Relaxed structures: Au12CuIn3

One point defect at a time was put into Au12CuIn3: In-on-Au antisite (site 3 of 7); Au vacancy (site 5 of 7). The perfect cell has 32 atoms. Its lattice was held, and the atoms relaxed.

A neutral In-on-Au antisite (site 3 of 7) in Au12CuIn3 (Amm2), 32-atom cell, relaxed in r2SCAN:
32
Lattice="-4.7156 5.7902 -5.2267 -4.7156 -5.7902 5.2267 4.7156 5.7902 5.2267" pbc="T T T"
In -4.716 4.48 -3.472
Au -2.382 4.334 -1.83
Au -2.381 7.181 -1.818
Au -4.716 5.763 -0.792
In -4.716 2.84 -0.728
Cu -7.018 0.035 0.802
Cu -2.413 0.035 0.802
Au -7.08 2.844 0.873
Au -2.351 2.844 0.873
In -2.343 5.826 0.902
Au -4.716 -1.438 1.695
Au -4.716 1.335 1.733
Au 0 1.437 1.697
Au -4.716 4.374 1.791
Au 0 4.371 1.766
Au 0 7.306 1.792
Au -2.334 -1.456 3.397
Au -2.335 1.391 3.408
Au -2.356 4.344 3.505
Au 2.356 4.344 3.505
Au -2.362 7.226 3.542
Au 2.362 7.226 3.542
In -4.716 2.81 4.229
In -4.716 -2.905 4.345
In 0 2.876 4.346
Au -4.716 -0.049 4.394
Au 0 5.765 4.423
Au -4.716 5.756 4.468
Au -2.418 3.01 6.048
Au 2.418 3.01 6.048
In -2.372 0.035 6.129
Au 0 1.482 6.987

A neutral In-on-Au antisite (site 3 of 7) in Au12CuIn3 (Amm2), 32-atom cell, relaxed in PBEsol:
32
Lattice="-4.6824 5.7455 -5.1649 -4.6824 -5.7455 5.1649 4.6824 5.7455 5.1649" pbc="T T T"
In -4.682 4.441 -3.444
Au -2.359 4.302 -1.806
Au -2.362 7.128 -1.805
Au -4.682 5.722 -0.799
In -4.682 2.826 -0.732
Cu -6.973 0.034 0.794
Cu -2.392 0.034 0.794
Au -7.029 2.828 0.869
Au -2.336 2.828 0.869
In -2.33 5.771 0.88
Au -4.682 -1.418 1.684
Au -4.682 1.337 1.71
Au 0 1.428 1.681
Au -4.682 4.335 1.772
Au 0 4.335 1.756
Au 0 7.237 1.768
Au -2.324 -1.444 3.359
Au -2.321 1.383 3.36
Au -2.342 4.312 3.473
Au 2.342 4.312 3.473
Au -2.341 7.172 3.492
Au 2.341 7.172 3.492
In -4.682 2.792 4.197
In -4.682 -2.877 4.304
Au -4.682 -0.041 4.335
In 0 2.854 4.301
Au -4.682 5.725 4.395
Au 0 5.723 4.363
In -2.352 0.026 6.044
Au -2.384 2.965 5.989
Au 2.384 2.965 5.989
Au 0 1.464 6.915

A neutral Au vacancy (site 5 of 7) in Au12CuIn3 (Amm2), 32-atom cell, relaxed in r2SCAN:
{"group": "Imm2", "cell": {"a": 9.431, "b": 11.58, "c": 10.453}, "sites": [["Au", "2a", 0, 0, 0.0711], ["Au", "2b", 0, 0.5, 0.0806], ["Au", "2b", 0, 0.5, 0.5741], ["Au", "4d", 0, 0.1201, 0.8312], ["Au", "4d", 0, 0.1239, 0.3333], ["Au", "4d", 0, 0.3768, 0.8286], ["Au", "4d", 0, 0.3793, 0.3365], ["Au", "8e", 0.2458, 0.1209, 0.6748], ["Au", "8e", 0.2492, 0.376, 0.6609], ["Au", "8e", 0.25, 0.2456, 0.9171], ["Cu", "4c", 0.2489, 0, 0.9195], ["In", "4c", 0.2411, 0, 0.4265], ["In", "4d", 0, 0.2378, 0.5834], ["In", "4d", 0, 0.2506, 0.0826]]}

A neutral Au vacancy (site 5 of 7) in Au12CuIn3 (Amm2), 32-atom cell, relaxed in PBEsol:
{"group": "Imm2", "cell": {"a": 9.365, "b": 11.491, "c": 10.33}, "sites": [["Au", "2a", 0, 0, 0.0818], ["Au", "2a", 0, 0, 0.5757], ["Au", "2b", 0, 0.5, 0.0723], ["Au", "4d", 0, 0.1208, 0.337], ["Au", "4d", 0, 0.1234, 0.8288], ["Au", "4d", 0, 0.3758, 0.3301], ["Au", "4d", 0, 0.3799, 0.8319], ["Au", "8e", 0.2466, 0.3789, 0.6755], ["Au", "8e", 0.2487, 0.1242, 0.6611], ["Au", "8e", 0.2497, 0.2464, 0.4164], ["Cu", "4c", 0.2493, 0.5, 0.9202], ["In", "4c", 0.2406, 0.5, 0.4264], ["In", "4d", 0, 0.2489, 0.0818], ["In", "4d", 0, 0.2629, 0.5829]]}
